Trigonal AgRhSe2 from first principles

AgRhSe2 was built from KRhSe2 (R3m) by replacing K by Ag.

How was it computed?
r2SCAN: meta-GGA DFT (VASP), gave the structure
HSE06: hybrid DFT (VASP), at the r2SCAN geometry
PBEsol: plane-wave DFT (VASP), relaxed for itself
PET-OMAD-S: machine-learned potential, relaxed for itself

Computing times, on virtual CPUs of a shared AMD EPYC server
Method | k-points | One run
r2SCAN (VASP) | 12×12×12 | 3.2 min on 1 CPU
PBEsol (VASP) | 12×12×12 | 89 s on 1 CPU
TASK (VASP) | 12×12×12 | 17 min on 1 CPU
HSE06 (VASP) | 7×7×7 | 21 min on 16 CPUs
PET-OMAD-S | n/a | under 1 s on 1 CPU
One run is the wall time to compute the 4-atom cell from scratch, at fixed geometry with those k-points, plus any analysis of its bands, orbitals and charges, which differs between methods.

A machine-learned potential finds that this structure, once disturbed, distorts and gains at least 54 meV per atom. The Fermi velocity is from interpolated bands, which at times puts it 10 to 20% too low. The density of states is a broadened average over interpolated bands, and can be 20% or more from the value at the Fermi level itself.

Where are the atoms?
The crystal is trigonal (R3m). Its primitive cell in fractional coordinates:
a, b, c = 3.707, 3.707, 6.931 Å; α, β, γ = 90°, 105.51°, 60°
Ag 0.0075 0.9963 0.0112
Se 0.1362 0.4319 0.7043
Se 0.536 0.232 0.3041
Rh 0.3331 0.8335 0.4996

What does the calculation predict?
Band gap (eV): r2SCAN gives 0.23, HSE06 gives 0.67, PBEsol gives 0.00
Formation energy (eV/atom): r2SCAN gives −0.297, PBEsol gives −0.198, PET-OMAD-S gives −0.199
Volume per atom (Å³): r2SCAN gives 19.62, PBEsol gives 18.89, PET-OMAD-S gives 18.86
Density of states at E_F (states/eV per atom): PBEsol gives 0.30
Highest phonon at Γ (cm⁻¹): PBEsol gives 230, PET-OMAD-S gives 228
Mean Fermi velocity (10⁵ m/s): PBEsol gives 1.9

What is known of its stability?
At 0 K, PBEsol finds almost no stiffness against one strain.